Relaxed structures: GaAlSb2

Shear strain was applied to GaAlSb2 between [1-100] and [11-20]. The strain is the decrease of the right angle between them, in hundredths of a radian. Indices refer to the conventional cell of the ordered crystal (R3m). On the cubic axes of the simpler crystal in which Al and Ga aren't told apart, [11-20] is of the type <110> and [1-100] is of the type <211>. Only the atoms relaxed in the strained cells.

GaAlSb2 (R3m), +1.12% shear strain between [1-100] and [11-20], relaxed in PBEsol:
4
Lattice="-3.7697 -2.1905 0 3.7454 -2.1484 0 1.2647 2.1764 7.0825" pbc="T T T"
Sb -1.265 -2.172 0.877
Al 2.505 0.009 3.544
Sb 1.24 -2.158 4.433
Ga 1.265 2.173 7.081

GaAlSb2 (R3m), +2.25% shear strain between [1-100] and [11-20], relaxed in PBEsol:
4
Lattice="-3.782 -2.2117 0 3.7332 -2.1272 0 1.2769 2.1835 7.0825" pbc="T T T"
Sb -1.277 -2.175 0.877
Al 2.505 0.019 3.544
Sb 1.228 -2.147 4.433
Ga 1.277 2.176 7.081

GaAlSb2 (R3m), +3.38% shear strain between [1-100] and [11-20], relaxed in PBEsol:
4
Lattice="-3.7942 -2.2329 0 3.7209 -2.1059 0 1.2892 2.1906 7.0825" pbc="T T T"
Sb -1.289 -2.178 0.877
Al 2.505 0.028 3.544
Sb 1.215 -2.135 4.433
Ga 1.29 2.179 7.081
